Relaxed structures: Ba2Ru2AsPF2

Shear strain was applied to Ba2Ru2AsPF2 between [100] and [001]. The strain is the decrease of the right angle between them, in hundredths of a radian. Indices refer to the conventional cell of the ordered crystal (Imma). On the tetragonal axes of the simpler crystal in which As and P aren't told apart, [001] is of the type <001> and [100] is of the type <110>. Only the atoms relaxed in the strained cells.

Ba2Ru2AsPF2 (Imma), relaxed in vdW-DF3-opt2 (Quantum ESPRESSO):
{"group": "Imma", "cell": {"a": 5.87, "b": 5.885, "c": 18.501}, "sites": [["As", "4e", 0, 0.25, 0.1817], ["Ba", "4e", 0, 0.25, 0.4129], ["Ba", "4e", 0, 0.25, 0.9146], ["F", "8f", 0.2484, 0, 0.5], ["P", "4e", 0, 0.25, 0.6893], ["Ru", "8g", 0.25, 0.0078, 0.75]]}

Ba2Ru2AsPF2 (Imma), +1.5% shear strain between [100] and [001], relaxed in r2SCAN (VASP):
{"group": "C2/m", "cell": {"a": 19.462, "b": 5.872, "c": 5.858, "beta": 106.66}, "sites": [["As", "4i", 0.0667, 0.5, 0.8146], ["Ba", "4i", 0.1635, 0.5, 0.4137], ["Ba", "4i", 0.1653, 0, 0.9164], ["F", "8j", 0.2499, 0.2513, 0.7484], ["P", "4i", 0.0593, 0, 0.3072], ["Ru", "4g", 0, 0.2421, 0], ["Ru", "4h", 0, 0.2426, 0.5]]}

Ba2Ru2AsPF2 (Imma), +1.5% shear strain between [100] and [001], relaxed in PBEsol (GPAW):
{"group": "C2/m", "cell": {"a": 19.299, "b": 5.839, "c": 5.828, "beta": 106.72}, "sites": [["As", "4i", 0.0678, 0.5, 0.8157], ["Ba", "4i", 0.1632, 0.5, 0.4133], ["Ba", "4i", 0.165, 0, 0.9161], ["F", "8j", 0.2499, 0.2514, 0.7483], ["P", "4i", 0.0604, 0, 0.3082], ["Ru", "4g", 0, 0.2428, 0], ["Ru", "4h", 0, 0.2433, 0.5]]}

Ba2Ru2AsPF2 (Imma), +1.5% shear strain between [100] and [001], relaxed in vdW-DF3-opt2 (Quantum ESPRESSO):
{"group": "C2/m", "cell": {"a": 19.327, "b": 5.884, "c": 5.87, "beta": 106.82}, "sites": [["As", "4i", 0.0683, 0.5, 0.8163], ["Ba", "4i", 0.1629, 0.5, 0.4128], ["Ba", "4i", 0.1646, 0, 0.9156], ["F", "8j", 0.2499, 0.2515, 0.7483], ["P", "4i", 0.0607, 0, 0.3086], ["Ru", "4g", 0, 0.2419, 0], ["Ru", "4h", 0, 0.2425, 0.5]]}

Ba2Ru2AsPF2 (Imma), +3% shear strain between [100] and [001], relaxed in r2SCAN (VASP):
{"group": "C2/m", "cell": {"a": 19.379, "b": 5.872, "c": 5.859, "beta": 105.87}, "sites": [["As", "4i", 0.0667, 0.5, 0.8125], ["Ba", "4i", 0.1636, 0.5, 0.4139], ["Ba", "4i", 0.1653, 0, 0.9177], ["F", "8j", 0.2498, 0.2526, 0.7483], ["P", "4i", 0.0593, 0, 0.3051], ["Ru", "4g", 0, 0.2418, 0], ["Ru", "4h", 0, 0.2428, 0.5]]}

Ba2Ru2AsPF2 (Imma), +3% shear strain between [100] and [001], relaxed in PBEsol (GPAW):
{"group": "C2/m", "cell": {"a": 19.217, "b": 5.839, "c": 5.829, "beta": 105.93}, "sites": [["As", "4i", 0.0678, 0.5, 0.8135], ["Ba", "4i", 0.1632, 0.5, 0.4133], ["Ba", "4i", 0.165, 0, 0.9173], ["F", "8j", 0.2498, 0.2529, 0.7482], ["P", "4i", 0.0604, 0, 0.306], ["Ru", "4g", 0, 0.2425, 0], ["Ru", "4h", 0, 0.2435, 0.5]]}

Ba2Ru2AsPF2 (Imma), +3% shear strain between [100] and [001], relaxed in vdW-DF3-opt2 (Quantum ESPRESSO):
{"group": "C2/m", "cell": {"a": 19.244, "b": 5.884, "c": 5.87, "beta": 106.03}, "sites": [["As", "4i", 0.0683, 0.5, 0.8142], ["Ba", "4i", 0.1629, 0.5, 0.4127], ["Ba", "4i", 0.1646, 0, 0.9166], ["F", "8j", 0.2498, 0.253, 0.7482], ["P", "4i", 0.0607, 0, 0.3066], ["Ru", "4g", 0, 0.2417, 0], ["Ru", "4h", 0, 0.2428, 0.5]]}

Ba2Ru2AsPF2 (Imma), +4.5% shear strain between [100] and [001], relaxed in r2SCAN (VASP):
{"group": "C2/m", "cell": {"a": 19.297, "b": 5.872, "c": 5.86, "beta": 105.08}, "sites": [["As", "4i", 0.0666, 0.5, 0.8104], ["Ba", "4i", 0.1636, 0.5, 0.4141], ["Ba", "4i", 0.1653, 0, 0.9189], ["F", "8j", 0.2498, 0.2539, 0.7482], ["P", "4i", 0.0593, 0, 0.303], ["Ru", "4g", 0, 0.2416, 0], ["Ru", "4h", 0, 0.2431, 0.5]]}

Ba2Ru2AsPF2 (Imma), +4.5% shear strain between [100] and [001], relaxed in PBEsol (GPAW):
{"group": "C2/m", "cell": {"a": 19.135, "b": 5.839, "c": 5.829, "beta": 105.14}, "sites": [["As", "4i", 0.0678, 0.5, 0.8114], ["Ba", "4i", 0.1633, 0.5, 0.4133], ["Ba", "4i", 0.165, 0, 0.9183], ["F", "8j", 0.2497, 0.2544, 0.7482], ["P", "4i", 0.0603, 0, 0.3039], ["Ru", "4g", 0, 0.2423, 0], ["Ru", "4h", 0, 0.2438, 0.5]]}

Ba2Ru2AsPF2 (Imma), +4.5% shear strain between [100] and [001], relaxed in vdW-DF3-opt2 (Quantum ESPRESSO):
{"group": "C2/m", "cell": {"a": 19.162, "b": 5.884, "c": 5.871, "beta": 105.25}, "sites": [["As", "4i", 0.0683, 0.5, 0.8122], ["Ba", "4i", 0.1629, 0.5, 0.4126], ["Ba", "4i", 0.1646, 0, 0.9175], ["F", "8j", 0.2497, 0.2546, 0.7481], ["P", "4i", 0.0607, 0, 0.3045], ["Ru", "4g", 0, 0.2414, 0], ["Ru", "4h", 0, 0.2431, 0.5]]}
